Relaxed structures: Fe9PtSn2

A uniaxial stress strained Fe9PtSn2 along [100]. Positive strain is tensile. Indices refer to the conventional cell of the ordered crystal (Cmmm). On the cubic axes of the simpler crystal in which Sn and Pt aren't told apart, [100] is of the type <110>. The atoms and the rest of the lattice relaxed, so that the only stress is the imposed one.

Fe9PtSn2 (Cmmm), +1.2% uniaxial strain along [100], spin-polarized, relaxed in PBEsol (GPAW):
{"group": "Cmmm", "cell": {"a": 5.323, "b": 15.845, "c": 3.696}, "sites": [["Fe", "2b", 0, 0.5, 0], ["Fe", "4f", 0.25, 0.25, 0.5], ["Fe", "4i", 0, 0.1657, 0], ["Fe", "8q", 0.245, 0.081, 0.5], ["Pt", "2a", 0, 0, 0], ["Sn", "4i", 0, 0.3345, 0]]}

Fe9PtSn2 (Cmmm), +2.4% uniaxial strain along [100], spin-polarized, relaxed in PBEsol (GPAW):
{"group": "Cmmm", "cell": {"a": 5.386, "b": 15.925, "c": 3.646}, "sites": [["Fe", "2b", 0, 0.5, 0], ["Fe", "4f", 0.25, 0.25, 0.5], ["Fe", "4i", 0, 0.1659, 0], ["Fe", "8q", 0.2447, 0.0811, 0.5], ["Pt", "2a", 0, 0, 0], ["Sn", "4i", 0, 0.3345, 0]]}

Fe9PtSn2 (Cmmm), +3.6% uniaxial strain along [100], spin-polarized, relaxed in PBEsol (GPAW):
{"group": "Cmmm", "cell": {"a": 5.449, "b": 15.988, "c": 3.601}, "sites": [["Fe", "2b", 0, 0.5, 0], ["Fe", "4f", 0.25, 0.25, 0.5], ["Fe", "4i", 0, 0.166, 0], ["Fe", "8q", 0.2444, 0.0812, 0.5], ["Pt", "2a", 0, 0, 0], ["Sn", "4i", 0, 0.3346, 0]]}

Fe9PtSn2 (Cmmm), +3.6% uniaxial strain along [100], other dimensions held, spin-polarized, relaxed in PBEsol (GPAW):
{"group": "Cmmm", "cell": {"a": 5.449, "b": 15.783, "c": 3.74}, "sites": [["Fe", "2b", 0, 0.5, 0], ["Fe", "4f", 0.25, 0.25, 0.5], ["Fe", "4i", 0, 0.1661, 0], ["Fe", "8q", 0.2438, 0.081, 0.5], ["Pt", "2a", 0, 0, 0], ["Sn", "4i", 0, 0.3345, 0]]}
